Relaxed structures: GeSiO4

One point defect at a time was put into GeSiO4: Si vacancy; Ge vacancy. The perfect cell has 24 atoms. Its lattice was held, and the atoms relaxed.

A neutral Si vacancy in GeSiO4 (P2/c), 24-atom cell, spin-polarized, relaxed in PBE (VASP):
23
Lattice="-4.1363 0 -4.6719 4.3678 0 -4.6719 4.252 -5.2484 0" pbc="T T T"
Ge 2.308 -3.503 -8.192
Si 0.203 -0.766 -8.176
O 1.316 -1.945 -7.483
O 5.358 -4.684 -7.363
O 3.358 -3.226 -6.594
O -0.751 -0.584 -6.649
Si 4.365 -4.503 -5.767
Ge 2.271 -1.759 -5.84
O 5.428 -3.308 -5.098
O 1.183 -3.226 -5.086
O 1.157 -0.5 -5.092
O -3.212 -0.584 -5.031
O 3.322 -4.624 -4.408
O 7.687 -4.684 -4.317
O -1.055 -2.062 -4.284
O 3.225 -1.945 -4.197
Ge 2.233 -3.503 -3.488
O 1.228 -2.062 -2.724
O 5.355 -4.624 -2.6
O 3.25 -3.308 -1.91
O -0.983 -0.5 -1.915
Si 4.312 -4.503 -1.241
Ge 2.155 -1.793 -1.168

A neutral Ge vacancy in GeSiO4 (P2/c), 24-atom cell, spin-polarized, relaxed in PBE (VASP):
23
Lattice="-4.1363 0 -4.6719 4.3678 0 -4.6719 4.252 -5.2484 0" pbc="T T T"
Ge 2.298 -3.392 -8.317
Si 0.203 -0.719 -8.176
O 1.291 -1.954 -7.457
O 5.419 -4.642 -7.339
O -0.739 -0.539 -6.717
O 3.265 -3.298 -6.6
Si 4.361 -4.487 -5.863
Ge 2.271 -1.814 -5.84
O 1.276 -3.298 -5.08
O 5.383 -3.319 -5.133
O 1.027 -0.605 -5.059
O -3.223 -0.539 -4.963
O 3.383 -4.71 -4.321
O 7.627 -4.642 -4.341
O -0.896 -2.007 -4.157
O 3.251 -1.954 -4.223
Si 0.087 -0.768 -3.504
Ge 2.243 -3.392 -3.363
O 1.069 -2.007 -2.85
O 5.294 -4.71 -2.687
O 3.295 -3.319 -1.875
O -0.853 -0.605 -1.949
Si 4.316 -4.487 -1.145
